Relaxed structures: Ti2TaAl9

In Ti2TaAl9, every Ta atom was replaced by Nb or W. Each began in the structure of Ti2TaAl9, and the atoms and the lattice relaxed within its symmetry.

Ti2TaAl9 (Fmmm), relaxed in BEEF-vdW (VASP):
{"group": "Fmmm", "cell": {"a": 5.433, "b": 8.601, "c": 16.293}, "sites": [["Al", "4b", 0, 0, 0.5], ["Al", "8f", 0.25, 0.25, 0.25], ["Al", "8i", 0, 0, 0.1683], ["Al", "16j", 0.25, 0.25, 0.0836], ["Ta", "4a", 0, 0, 0], ["Ti", "8i", 0, 0, 0.3334]]}

Ti2TaAl9 (Fmmm), relaxed in r2SCAN+D3(BJ) (our DFT code):
{"group": "Fmmm", "cell": {"a": 5.378, "b": 8.51, "c": 16.131}, "sites": [["Al", "4b", 0, 0, 0.5], ["Al", "8f", 0.25, 0.25, 0.25], ["Al", "8i", 0, 0, 0.1681], ["Al", "16j", 0.25, 0.25, 0.0836], ["Ta", "4a", 0, 0, 0], ["Ti", "8i", 0, 0, 0.3333]]}

Ti2NbAl9 (Fmmm), relaxed in PBEsol (our DFT code):
{"group": "Fmmm", "cell": {"a": 5.399, "b": 8.569, "c": 16.192}, "sites": [["Al", "4b", 0, 0, 0.5], ["Al", "8f", 0.25, 0.25, 0.25], ["Al", "8i", 0, 0, 0.1678], ["Al", "16j", 0.25, 0.25, 0.0836], ["Nb", "4a", 0, 0, 0], ["Ti", "8i", 0, 0, 0.3332]]}

Ti2NbAl9 (Fmmm), relaxed in r2SCAN+D3(BJ) (our DFT code):
{"group": "Fmmm", "cell": {"a": 5.379, "b": 8.529, "c": 16.136}, "sites": [["Al", "4b", 0, 0, 0.5], ["Al", "8f", 0.25, 0.25, 0.25], ["Al", "8i", 0, 0, 0.1678], ["Al", "16j", 0.25, 0.25, 0.0837], ["Nb", "4a", 0, 0, 0], ["Ti", "8i", 0, 0, 0.3332]]}

Ti2WAl9 (Fmmm), relaxed in BEEF-vdW (VASP):
{"group": "Fmmm", "cell": {"a": 5.406, "b": 8.488, "c": 16.21}, "sites": [["Al", "4b", 0, 0, 0.5], ["Al", "8f", 0.25, 0.25, 0.25], ["Al", "8i", 0, 0, 0.1676], ["Al", "16j", 0.25, 0.25, 0.0832], ["Ti", "8i", 0, 0, 0.3341], ["W", "4a", 0, 0, 0]]}

Ti2WAl9 (Fmmm), relaxed in r2SCAN+D3(BJ) (our DFT code):
{"group": "Fmmm", "cell": {"a": 5.352, "b": 8.394, "c": 16.048}, "sites": [["Al", "4b", 0, 0, 0.5], ["Al", "8f", 0.25, 0.25, 0.25], ["Al", "8i", 0, 0, 0.1674], ["Al", "16j", 0.25, 0.25, 0.0831], ["Ti", "8i", 0, 0, 0.3341], ["W", "4a", 0, 0, 0]]}
